Relaxed structures: NaSnF2Cl

One point defect at a time was put into NaSnF2Cl: Sn-on-Na antisite; Cl vacancy. The perfect cell has 30 atoms. Its lattice was held, and the atoms relaxed.

NaSnF2Cl (P21/m), relaxed in HSE06:
{"group": "P2_1/m", "cell": {"a": 6.324, "b": 3.946, "c": 8.084, "beta": 100.77}, "sites": [["Cl", "2e", 0.4125, 0.75, 0.6793], ["F", "2e", 0.0028, 0.75, 0.3471], ["F", "2e", 0.0249, 0.75, 0.8901], ["Na", "2e", 0.19, 0.25, 0.421], ["Sn", "2e", 0.2133, 0.25, 0.8797]]}

NaSnF2Cl (P21/m), relaxed in r2SCAN:
{"group": "P2_1/m", "cell": {"a": 6.233, "b": 3.936, "c": 7.946, "beta": 100.89}, "sites": [["Cl", "2e", 0.4089, 0.75, 0.6746], ["F", "2e", 0.0035, 0.75, 0.3439], ["F", "2e", 0.0262, 0.75, 0.8939], ["Na", "2e", 0.187, 0.25, 0.4204], ["Sn", "2e", 0.2189, 0.25, 0.8855]]}

NaSnF2Cl (P21/m), relaxed in r2SCAN+D3(BJ)-ATM:
{"group": "P2_1/m", "cell": {"a": 6.157, "b": 3.932, "c": 7.89, "beta": 101.15}, "sites": [["Cl", "2e", 0.41, 0.75, 0.6744], ["F", "2e", 0.0043, 0.75, 0.3428], ["F", "2e", 0.0273, 0.75, 0.8956], ["Na", "2e", 0.1859, 0.25, 0.4207], ["Sn", "2e", 0.2225, 0.25, 0.8882]]}

A neutral Cl vacancy in NaSnF2Cl (P21/m), 30-atom cell, spin-polarized, relaxed in HSE06:
29
Lattice="6.3236 -3.9458 0.007 -1.5199 3.9458 7.9398 -6.3236 -7.8916 -0.007" pbc="T T T"
F -0.265 -5.08 0.681
Sn -1.244 -10.532 0.837
Sn -1.545 -2.677 0.865
F -0.444 -0.834 0.868
F 0.35 -9.191 1.105
Sn -2.067 -6.7 1.178
Cl 3.179 -5.206 2.5
Cl -3.255 -8.631 2.71
F -0.567 -2.964 2.662
F -0.721 -6.879 2.785
F -0.644 0.981 2.85
Na 0.505 -4.972 3.201
Na 0.428 -8.845 3.323
Na 0.442 -0.955 3.47
Na 4.167 -2.965 4.539
Na -1.999 -2.931 4.72
Na -1.994 -7.011 4.762
F -0.97 -4.967 5.004
Cl -4.701 -3.171 5.121
Cl 1.564 -3.016 5.172
F -0.973 -8.99 5.257
Cl -4.69 -6.752 5.388
F -1.142 -0.916 5.384
Sn 0.099 -4.953 6.827
Sn -5.999 -5.047 6.879
F -1.111 -3.152 6.937
F -1.332 -6.736 6.966
Sn -0.152 -1.117 7.226
F -0.944 1.038 7.357

A neutral Cl vacancy in NaSnF2Cl (P21/m), 30-atom cell, spin-polarized, relaxed in PBEsol:
29
Lattice="6.1933 -3.9662 -0.0091 -1.5086 3.9662 7.7427 -6.1933 -7.9325 0.0091" pbc="T T T"
F -0.311 -4.977 0.701
Sn -1.468 -2.888 0.787
Sn 4.808 -2.909 0.794
F 0.008 -9.096 0.86
F -0.355 -0.977 0.902
Sn -2.005 -6.679 1.064
Cl 3.118 -5.046 2.432
Cl -3.081 -8.798 2.473
F -0.696 -6.843 2.714
F -0.572 -3.054 2.675
F -0.54 0.985 2.717
Na 0.383 -8.863 3.137
Na 0.527 -4.978 3.271
Na 0.471 -1.013 3.281
Na 4.135 -2.998 4.45
Na -1.971 -7.031 4.648
Na -1.965 -2.925 4.607
F -0.965 -9.006 5.036
F -1.068 -4.981 5.059
Cl -4.639 -3.157 5.055
Cl -4.611 -6.842 5.209
Cl 1.552 -2.952 5.212
F -1.041 -0.944 5.15
Sn -5.929 -4.988 6.742
F -1.162 -7.009 6.881
Sn 0.008 -4.942 6.886
F -1.055 -3.023 6.894
Sn -0.031 -1.039 6.993
F -1.134 1.045 7.049

A neutral Cl vacancy in NaSnF2Cl (P21/m), 30-atom cell, spin-polarized, relaxed in r2SCAN:
29
Lattice="6.2333 -3.936 0.0022 -1.5041 3.936 7.8021 -6.2333 -7.8721 -0.0022" pbc="T T T"
F -0.276 -4.923 0.722
Sn -1.419 -2.864 0.794
Sn 4.858 -2.916 0.815
F 0.011 -9.062 0.86
F -0.332 -0.964 0.951
Sn -2.083 -6.595 1.183
Cl 3.175 -4.999 2.545
Cl -3.094 -8.732 2.551
F -0.688 -6.793 2.747
F -0.552 -3.037 2.676
F -0.557 0.98 2.726
Na 0.38 -8.802 3.141
Na 0.554 -4.94 3.314
Na 0.47 -0.996 3.335
Na 4.145 -2.977 4.464
Na -1.957 -2.888 4.615
Na -1.966 -6.988 4.686
Cl -4.651 -3.157 5.024
F -0.947 -8.952 5.072
F -1.065 -4.945 5.107
Cl -4.629 -6.764 5.156
Cl 1.541 -2.927 5.188
F -1.049 -0.916 5.234
Sn -5.91 -4.952 6.715
F -1.172 -6.957 6.905
Sn -0.022 -4.905 6.931
F -1.081 -3.004 6.919
Sn -0.058 -1.043 7.066
F -1.132 1.049 7.115

A neutral Cl vacancy in NaSnF2Cl (P21/m), 30-atom cell, spin-polarized, relaxed in r2SCAN+D3(BJ)-ATM:
29
Lattice="6.157 -3.9318 -0.0151 -1.5074 3.9318 7.7446 -6.157 -7.8637 0.0151" pbc="T T T"
F -0.286 -4.915 0.728
F -0.045 -9.012 0.82
Sn -1.444 -2.871 0.787
Sn 4.784 -2.921 0.763
F -0.343 -0.991 0.929
Sn -2.089 -6.581 1.187
Cl -3.063 -8.745 2.537
Cl 3.119 -4.994 2.518
F -0.674 -6.794 2.727
F -0.566 -3.041 2.666
F -0.525 0.977 2.675
Na 0.391 -8.796 3.105
Na 0.53 -4.935 3.291
Na 0.453 -1.007 3.3
Na 4.103 -2.97 4.411
Na -1.943 -2.882 4.585
Na -1.936 -6.983 4.659
F -0.942 -8.94 5.035
Cl -4.604 -3.144 5.024
Cl -4.571 -6.76 5.116
F -1.076 -4.94 5.088
Cl 1.521 -2.941 5.154
F -1.035 -0.914 5.175
Sn -5.839 -4.949 6.702
F -1.16 -6.969 6.889
Sn -0.024 -4.864 6.902
F -1.088 -2.975 6.873
Sn -0.067 -1.013 7.021
F -1.166 1.033 7.04
